Relaxed structures: PbS

One point defect at a time was put into PbS: S vacancy; Pb vacancy; O interstitial. The perfect cell has 32 atoms. Its lattice was held, and the atoms relaxed.

A neutral O interstitial in PbS (Fm-3m), 32-atom cell, relaxed in PBE (Quantum ESPRESSO):
{"group": "R3m", "cell": {"a": 16.981, "c": 10.398}, "sites": [["O", "3a", 0, 0, 0.1447], ["Pb", "3a", 0, 0, 0.7486], ["Pb", "9b", 0.0885, 0.1771, 0.4221], ["Pb", "9b", 0.1666, 0.0833, 0.0782], ["Pb", "9b", 0.1675, 0.335, 0.0823], ["Pb", "18c", 0.0003, 0.25, 0.7502], ["S", "3a", 0, 0, 0.3051], ["S", "9b", 0.085, 0.1699, 0.9165], ["S", "9b", 0.167, 0.0835, 0.5904], ["S", "9b", 0.1696, 0.3392, 0.5883], ["S", "18c", 0.002, 0.2501, 0.2528]]}
